Crystal record: CsNaTa2O6 (P4/mmm)

CsNaTa2O6 was built from KNaTa2O6 (P4/mmm; itself made from KTaO3 by substitution) by replacing K by Cs.

Method
PBE: plane-wave DFT (VASP), gave the structure
HSE06@PBE: hybrid DFT (GPAW), at the PBE geometry
SevenNet-l3i5+D3(BJ): machine-learned potential, relaxed for itself
LAK: meta-GGA DFT (VASP), at the PBE geometry

Computing times, on virtual CPUs of a shared server
Method | k-points | One run
PBE (VASP) | 7×7×3 | not given
LAK (VASP) | 7×7×3 | not given
HSE06@PBE (GPAW) | 4×4×2 | 2.6 min on 4 CPUs
SevenNet-l3i5+D3(BJ) | n/a | 1.3 s on 1 CPU
One run is the wall time to compute the 10-atom cell from scratch, at fixed geometry with those k-points, plus any analysis of its bands, orbitals and charges, which differs between methods.

A machine-learned potential finds that this structure, once disturbed, distorts and gains at least 65 meV per atom.

Structure
The crystal is tetragonal (P4/mmm). Its primitive cell in fractional coordinates:
a, b, c = 4.062, 4.062, 8.11 Å; α, β, γ = 90°, 90°, 90°
O 0 0.5 0.7664
O 0 0 0
O 0.5 0 0.7664
O 0 0.5 0.2336
O 0 0 0.5
O 0.5 0 0.2336
Na 0.5 0.5 0
Cs 0.5 0.5 0.5
Ta 0 0 0.7579
Ta 0 0 0.2421

Ta has 6 O at 1.96 to 2.09 Å.

Properties
Property | Method and value
Band gap (eV) | PBE gives 2.04, HSE06@PBE gives 3.80, LAK gives 2.66
Formation energy (eV/atom) | PBE gives −2.517, SevenNet-l3i5+D3(BJ) gives −2.573
Volume per atom (Å³) | PBE gives 13.38, SevenNet-l3i5+D3(BJ) gives 13.17
Mean electronic permittivity | PBE gives 5.81
Highest TO phonon at Γ (cm⁻¹) | PBE gives 813, SevenNet-l3i5+D3(BJ) gives 827

In PBE the gap is indirect; the valence edge is mainly O p; the conduction edge is mainly Ta d.

Stability
At 0 K, PBE finds it unstable, with imaginary vibration at the zone centre (down to 168i cm⁻¹).